Relaxed structures: PtHg4

In PtHg4, every Hg atom was replaced by In or Au. Each began in the structure of PtHg4, and the atoms and the lattice relaxed within its symmetry.

PtHg4 (Im-3m), relaxed in PBEsol (VASP):
{"group": "Im-3m", "cell": {"a": 6.245}, "sites": [["Hg", "8c", 0.25, 0.25, 0.25], ["Pt", "2a", 0, 0, 0]]}

PtHg4 (Im-3m), relaxed in RPBE (GPAW):
{"group": "Im-3m", "cell": {"a": 6.465}, "sites": [["Hg", "8c", 0.25, 0.25, 0.25], ["Pt", "2a", 0, 0, 0]]}

PtIn4 (Im-3m), unstable to distortion according to a learned potential, relaxed in RPBE (GPAW):
{"group": "Im-3m", "cell": {"a": 6.47}, "sites": [["In", "8c", 0.25, 0.25, 0.25], ["Pt", "2a", 0, 0, 0]]}

PtIn4 (Im-3m), unstable to distortion according to a learned potential, relaxed in LDA (SIESTA):
{"group": "Im-3m", "cell": {"a": 6.226}, "sites": [["In", "8c", 0.25, 0.25, 0.25], ["Pt", "2a", 0, 0, 0]]}

PtAu4 (Im-3m), unstable to distortion according to a learned potential, relaxed in PBEsol (VASP):
{"group": "Im-3m", "cell": {"a": 5.951}, "sites": [["Au", "8c", 0.25, 0.25, 0.25], ["Pt", "2a", 0, 0, 0]]}

PtAu4 (Im-3m), unstable to distortion according to a learned potential, relaxed in RPBE (GPAW):
{"group": "Im-3m", "cell": {"a": 6.15}, "sites": [["Au", "8c", 0.25, 0.25, 0.25], ["Pt", "2a", 0, 0, 0]]}

PtAu4 (Im-3m), unstable to distortion according to a learned potential, relaxed in r2SCAN (VASP):
{"group": "Im-3m", "cell": {"a": 6.007}, "sites": [["Au", "8c", 0.25, 0.25, 0.25], ["Pt", "2a", 0, 0, 0]]}

PtAu4 (Im-3m), unstable to distortion according to a learned potential, relaxed in LDA (SIESTA):
{"group": "Im-3m", "cell": {"a": 5.891}, "sites": [["Au", "8c", 0.25, 0.25, 0.25], ["Pt", "2a", 0, 0, 0]]}

PtAu4 (Im-3m), held on the lattice of PtHg4, relaxed in PBEsol (VASP):
{"group": "Im-3m", "cell": {"a": 6.245}, "sites": [["Au", "8c", 0.25, 0.25, 0.25], ["Pt", "2a", 0, 0, 0]]}

PtAu4 (Im-3m), held on the lattice of PtHg4, relaxed in RPBE (GPAW):
{"group": "Im-3m", "cell": {"a": 6.465}, "sites": [["Au", "8c", 0.25, 0.25, 0.25], ["Pt", "2a", 0, 0, 0]]}

PtAu4 (Im-3m), held on the lattice of PtHg4, relaxed in r2SCAN (VASP):
{"group": "Im-3m", "cell": {"a": 6.304}, "sites": [["Au", "8c", 0.25, 0.25, 0.25], ["Pt", "2a", 0, 0, 0]]}
